Relaxed structures: TaRh5

Biaxial strain was applied to TaRh5 in the (010) plane. Positive strain is tensile. The atoms and the rest of the lattice relaxed, so that the only stress is the imposed one.

TaRh5 (Cmmm), relaxed in PBEsol:
{"group": "Cmmm", "cell": {"a": 3.832, "b": 11.452, "c": 3.838}, "sites": [["Rh", "2c", 0, 0.5, 0.5], ["Rh", "4i", 0, 0.3368, 0], ["Rh", "4j", 0, 0.1682, 0.5], ["Ta", "2a", 0, 0, 0]]}

TaRh5 (Cmmm), relaxed in HSE06:
{"group": "Cmmm", "cell": {"a": 3.832, "b": 11.443, "c": 3.849}, "sites": [["Rh", "2c", 0, 0.5, 0.5], ["Rh", "4i", 0, 0.3377, 0], ["Rh", "4j", 0, 0.1677, 0.5], ["Ta", "2a", 0, 0, 0]]}

TaRh5 (Cmmm), -0.5% biaxial strain in the (010) plane, relaxed in r2SCAN:
{"group": "Cmmm", "cell": {"a": 3.83, "b": 11.554, "c": 3.843}, "sites": [["Rh", "2c", 0, 0.5, 0.5], ["Rh", "4i", 0, 0.3374, 0], ["Rh", "4j", 0, 0.1682, 0.5], ["Ta", "2a", 0, 0, 0]]}

TaRh5 (Cmmm), -0.5% biaxial strain in the (010) plane, relaxed in PBEsol:
{"group": "Cmmm", "cell": {"a": 3.813, "b": 11.506, "c": 3.819}, "sites": [["Rh", "2c", 0, 0.5, 0.5], ["Rh", "4i", 0, 0.3368, 0], ["Rh", "4j", 0, 0.1684, 0.5], ["Ta", "2a", 0, 0, 0]]}

TaRh5 (Cmmm), -0.5% biaxial strain in the (010) plane, relaxed in HSE06:
{"group": "Cmmm", "cell": {"a": 3.813, "b": 11.495, "c": 3.83}, "sites": [["Rh", "2c", 0, 0.5, 0.5], ["Rh", "4i", 0, 0.3377, 0], ["Rh", "4j", 0, 0.1679, 0.5], ["Ta", "2a", 0, 0, 0]]}

TaRh5 (Cmmm), +0.5% biaxial strain in the (010) plane, relaxed in r2SCAN:
{"group": "Cmmm", "cell": {"a": 3.869, "b": 11.446, "c": 3.881}, "sites": [["Rh", "2c", 0, 0.5, 0.5], ["Rh", "4i", 0, 0.3374, 0], ["Rh", "4j", 0, 0.1677, 0.5], ["Ta", "2a", 0, 0, 0]]}

TaRh5 (Cmmm), +0.5% biaxial strain in the (010) plane, relaxed in PBEsol:
{"group": "Cmmm", "cell": {"a": 3.851, "b": 11.398, "c": 3.857}, "sites": [["Rh", "2c", 0, 0.5, 0.5], ["Rh", "4i", 0, 0.3368, 0], ["Rh", "4j", 0, 0.168, 0.5], ["Ta", "2a", 0, 0, 0]]}

TaRh5 (Cmmm), +0.5% biaxial strain in the (010) plane, relaxed in HSE06:
{"group": "Cmmm", "cell": {"a": 3.851, "b": 11.391, "c": 3.869}, "sites": [["Rh", "2c", 0, 0.5, 0.5], ["Rh", "4i", 0, 0.3377, 0], ["Rh", "4j", 0, 0.1674, 0.5], ["Ta", "2a", 0, 0, 0]]}

TaRh5 (Cmmm), +1% biaxial strain in the (010) plane, relaxed in r2SCAN:
{"group": "Cmmm", "cell": {"a": 3.888, "b": 11.392, "c": 3.901}, "sites": [["Rh", "2c", 0, 0.5, 0.5], ["Rh", "4i", 0, 0.3374, 0], ["Rh", "4j", 0, 0.1676, 0.5], ["Ta", "2a", 0, 0, 0]]}

TaRh5 (Cmmm), +1% biaxial strain in the (010) plane, relaxed in PBEsol:
{"group": "Cmmm", "cell": {"a": 3.87, "b": 11.345, "c": 3.877}, "sites": [["Rh", "2c", 0, 0.5, 0.5], ["Rh", "4i", 0, 0.3368, 0], ["Rh", "4j", 0, 0.1679, 0.5], ["Ta", "2a", 0, 0, 0]]}

TaRh5 (Cmmm), +1% biaxial strain in the (010) plane, relaxed in HSE06:
{"group": "Cmmm", "cell": {"a": 3.87, "b": 11.339, "c": 3.888}, "sites": [["Rh", "2c", 0, 0.5, 0.5], ["Rh", "4i", 0, 0.3376, 0], ["Rh", "4j", 0, 0.1671, 0.5], ["Ta", "2a", 0, 0, 0]]}

TaRh5 (Cmmm), +1% biaxial strain in the (010) plane, other dimensions held, relaxed in r2SCAN:
{"group": "Cmmm", "cell": {"a": 3.888, "b": 11.5, "c": 3.901}, "sites": [["Rh", "2c", 0, 0.5, 0.5], ["Rh", "4i", 0, 0.3377, 0], ["Rh", "4j", 0, 0.1676, 0.5], ["Ta", "2a", 0, 0, 0]]}

TaRh5 (Cmmm), +1% biaxial strain in the (010) plane, other dimensions held, relaxed in PBEsol:
{"group": "Cmmm", "cell": {"a": 3.87, "b": 11.452, "c": 3.877}, "sites": [["Rh", "2c", 0, 0.5, 0.5], ["Rh", "4i", 0, 0.337, 0], ["Rh", "4j", 0, 0.168, 0.5], ["Ta", "2a", 0, 0, 0]]}

TaRh5 (Cmmm), +1% biaxial strain in the (010) plane, other dimensions held, relaxed in HSE06:
{"group": "Cmmm", "cell": {"a": 3.87, "b": 11.442, "c": 3.888}, "sites": [["Rh", "2c", 0, 0.5, 0.5], ["Rh", "4i", 0, 0.3379, 0], ["Rh", "4j", 0, 0.1672, 0.5], ["Ta", "2a", 0, 0, 0]]}
